Relaxed structures: WMoSeTe3

In a sheet of WMoSeTe3, every W atom was replaced by Ti, V or Ta. Each began in the structure of WMoSeTe3, and the atoms and the in-plane lattice relaxed within its symmetry.

A sheet of WMoSeTe3, relaxed in PBEsol (GPAW):
6
Lattice="3.4298 0 0 0 5.9392 0 0 0 16.7106" pbc="T T F"
Te 1.715 0.98 6.518
Te 0 3.947 6.572
W 0 1.939 8.383
Mo 1.715 4.968 8.377
Se 1.715 0.981 9.984
Te 0 3.95 10.199

A sheet of WMoSeTe3, relaxed in LDA (VASP):
6
Lattice="3.4188 0 0 0 5.9149 0 0 0 16.7106" pbc="T T F"
Te 1.709 0.976 6.52
Te 0 3.931 6.576
W 0 1.929 8.384
Mo 1.709 4.949 8.378
Se 1.709 0.977 9.978
Te 0 3.934 10.197

A sheet of TiMoSeTe3, relaxed in PBEsol (GPAW):
6
Lattice="3.4163 0 0 0 6.1322 0 0 0 16.6712" pbc="T T F"
Te 1.708 0.997 6.418
Te 0 4.068 6.591
Mo 1.708 5.185 8.346
Ti 0 1.923 8.408
Se 1.708 1.033 9.973
Te 0 4.104 10.153

A sheet of TiMoSeTe3, relaxed in LDA (VASP):
6
Lattice="3.395 0 0 0 6.0969 0 0 0 16.6712" pbc="T T F"
Te 1.697 0.995 6.422
Te 0 4.039 6.598
Mo 1.697 5.161 8.347
Ti 0 1.908 8.407
Se 1.697 1.033 9.964
Te 0 4.074 10.151

A sheet of VMoSeTe3, spin-polarized, relaxed in PBEsol (GPAW):
6
Lattice="3.4204 0 0 0 5.9672 0 0 0 16.6539" pbc="T T F"
Te 1.71 1.004 6.513
Te 0 3.94 6.564
V 0 1.941 8.361
Mo 1.71 4.991 8.352
Se 1.71 1.028 9.892
Te 0 3.94 10.156

A sheet of VMoSeTe3, spin-polarized, relaxed in LDA (VASP) (doubtful):
6
Lattice="3.4017 0 0 0 5.9339 0 0 0 16.6539" pbc="T T F"
Te 1.701 1.002 6.532
Te 0 3.91 6.567
V 0 1.944 8.361
Mo 1.701 4.959 8.357
Se 1.701 1.033 9.858
Te 0 3.902 10.164

A sheet of TaMoSeTe3, relaxed in PBEsol (GPAW):
6
Lattice="3.5023 0 0 0 6.0645 0 0 0 16.723" pbc="T T F"
Te 1.751 0.984 6.455
Te 0 4.045 6.617
Ta 0 1.901 8.403
Mo 1.751 5.14 8.377
Se 1.751 0.995 10.024
Te 0 4.054 10.167

A sheet of TaMoSeTe3, relaxed in LDA (VASP):
6
Lattice="3.4862 0 0 0 6.0291 0 0 0 16.723" pbc="T T F"
Te 1.743 0.981 6.457
Te 0 4.019 6.62
Ta 0 1.886 8.405
Mo 1.743 5.114 8.377
Se 1.743 0.991 10.018
Te 0 4.027 10.166

A sheet of TiMoSeTe3, held on the lattice of WMoSeTe3, relaxed in PBEsol (GPAW):
6
Lattice="3.4296 0 0 0 5.9389 0 0 0 16.7106" pbc="T T F"
Te 1.715 0.979 6.429
Te 0 3.947 6.589
Ti 0 1.85 8.437
Mo 1.715 5.003 8.364
Se 1.715 1.007 10.018
Te 0 3.978 10.195

A sheet of TiMoSeTe3, held on the lattice of WMoSeTe3, relaxed in LDA (VASP):
6
Lattice="3.4184 0 0 0 5.9141 0 0 0 16.7106" pbc="T T F"
Te 1.709 0.98 6.44
Te 0 3.927 6.596
Ti 0 1.839 8.437
Mo 1.709 4.984 8.366
Se 1.709 1.008 10.003
Te 0 3.957 10.191
